Crystal record: HfCuGa2 (Cmcm)

HfCuGa2 was modelled from ZrCoGa2 (Cmcm) by replacing Zr by Hf, then replacing Co by Cu.

Method
The geometry is from r2SCAN (our DFT code, 500 eV cutoff) under symmetry constraints. Values from the hybrid HSE06 (our DFT code), PBEsol (our DFT code) and the machine-learned potential SevenNet-0 follow a separate relaxation.

Computing times, on virtual CPUs of a shared AMD EPYC server
Method | k-points | One run
r2SCAN (our DFT code) | 10×10×6 | 2 min on 1 CPU
r2SCAN (GPAW) | 10×10×6 | not given
PBEsol (our DFT code) | 10×10×6 | 63 s on 1 CPU
r2SCAN+rVV10 (our DFT code) | 10×10×6 | 78 s on 1 CPU
HSE06 (our DFT code) | 8×8×5 | 53 s on 8 CPUs
SevenNet-0 | n/a | under 1 s on 1 CPU
One run is the wall time to compute the 8-atom cell from scratch, at fixed geometry with those k-points, plus any analysis of its bands, orbitals and charges, which differs between methods.

HSE06 tends to make a metal's bands too wide and its moments too large, so a GGA is often nearer to measurement. The density of states is a broadened average over interpolated bands, and can be 20% or more from the value at the Fermi level itself.

Properties
Property | Method and value
Formation energy (eV/atom) | r2SCAN gives −0.359, HSE06 gives −0.362, PBEsol gives −0.367, SevenNet-0 gives −0.357
Volume per atom (Å³) | r2SCAN gives 15.64, HSE06 gives 15.94, PBEsol gives 15.41, SevenNet-0 gives 15.92
Bulk modulus (GPa) | PBEsol gives 132, SevenNet-0 gives 120
Density of states at E_F (states/eV per atom) | r2SCAN gives 0.43, HSE06 gives 0.36, PBEsol gives 0.47
Highest phonon at Γ (cm⁻¹) | PBEsol gives 258, SevenNet-0 gives 261

It has no band gap in r2SCAN. It has none in HSE06 either.

Stability
At 0 K, PBEsol finds no imaginary vibration at the zone centre, though SevenNet-0 finds a vibration that is very soft or unstable.

Structure
The crystal is orthorhombic (Cmcm). Its primitive cell in extended XYZ format, in Å:
8
Lattice="-4.9489 0 1.9884 4.9489 0 1.9884 0 6.3579 0" pbc="T T T"
Cu 2.852 1.589 1.988
Cu -2.852 4.768 1.988
Ga -1.234 0.33 1.988
Ga 1.234 6.028 1.988
Ga 1.234 3.509 1.988
Ga -1.234 2.849 1.988
Hf -4.22 1.589 1.988
Hf 4.22 4.768 1.988